Relaxed structures: ScN

A uniaxial stress strained ScN along [001]. Positive strain is tensile. The atoms and the rest of the lattice relaxed, so that the only stress is the imposed one.

ScN (Fm-3m), +0.5% uniaxial strain along [001], relaxed in PBEsol (VASP):
{"group": "I4/mmm", "cell": {"a": 3.159, "c": 4.495}, "sites": [["N", "2b", 0, 0, 0.5], ["Sc", "2a", 0, 0, 0]]}

ScN (Fm-3m), +1% uniaxial strain along [001], relaxed in PBEsol (VASP):
{"group": "I4/mmm", "cell": {"a": 3.156, "c": 4.517}, "sites": [["N", "2b", 0, 0, 0.5], ["Sc", "2a", 0, 0, 0]]}

ScN (Fm-3m), +1.5% uniaxial strain along [001], relaxed in PBEsol (VASP):
{"group": "I4/mmm", "cell": {"a": 3.153, "c": 4.54}, "sites": [["N", "2b", 0, 0, 0.5], ["Sc", "2a", 0, 0, 0]]}

ScN (Fm-3m), +1.5% uniaxial strain along [001], other dimensions held, relaxed in PBEsol (VASP):
{"group": "I4/mmm", "cell": {"a": 3.163, "c": 4.54}, "sites": [["N", "2b", 0, 0, 0.5], ["Sc", "2a", 0, 0, 0]]}
